Hf2AlNbN4 (I-4m2)

Hf2AlNbN4 was built from Hf2TiNbN4 (I-4m2; itself made from NbN by substitution) by replacing Ti by Al.

How was it computed?
Our DFT code relaxed the cell in r2SCAN, with our DFT code's soft PAW datasets, plane waves to 500 eV, Gaussian smearing of 0.1 eV. A copy was also relaxed with PBEsol (our DFT code).

Computing times, on virtual CPUs of a shared Intel Xeon (Granite Rapids) server
Method | k-points | One run
r2SCAN (our DFT code) | 12×12×12 | 3.2 min on 2 CPUs
r2SCAN (VASP) | 12×12×12 | not given
PBEsol (our DFT code) | 12×12×12 | 3.4 min on 1 CPU
r2SCAN+rVV10+SOC (our DFT code) | 12×12×12 | 9.7 min on 2 CPUs
One run is the wall time to compute the 8-atom cell from scratch, at fixed geometry with those k-points, plus any analysis of its bands, orbitals and charges, which differs between methods.

The resistivity is only the part that phonons cause in a perfect, ordered crystal, by the Boltzmann equation with harmonic phonons and no thermal expansion. In tests, half of 39 compounds measured 1.2 to 2 times PBEsol's, in part from their defects. A third measured more, carbides often several times as much, and a few somewhat less. Spin-orbit coupling is left out, and can matter with Hf: in tests with Ta, W, Re, Ir and Pt, leaving it out put the resistivity 4 to 36% low. The mean over directions is the inverse of the mean conductivity, and is near a polycrystal's value.

Where are the atoms?
{"space_group": "I-4m2 (No. 119)", "abc_angstrom": [4.433, 4.433, 8.756], "angles": [90, 90, 90], "sites": [["N", "4e", 0, 0, 0.2257], ["N", "4f", 0, 0.5, 0.0028], ["Al", "2a", 0, 0, 0], ["Nb", "2d", 0.5, 0, 0.25], ["Hf", "2b", 0, 0, 0.5], ["Hf", "2c", 0, 0.5, 0.25]]}

What is known of its stability?
At 0 K, PBEsol finds no imaginary vibration in a supercell of 216 atoms.

What does the calculation predict?
Property | Method and value
Formation energy (eV/atom) | r2SCAN gives −1.458, PBEsol gives −1.454
Volume per atom (Å³) | r2SCAN gives 10.75, PBEsol gives 10.60
Resistivity from phonons at 300 K (mean over directions), in μΩ cm | PBEsol gives 25.8
Bulk modulus (GPa) | PBEsol gives 282

It has no band gap in r2SCAN, and the states at the Fermi level are mainly Nb d and Hf d.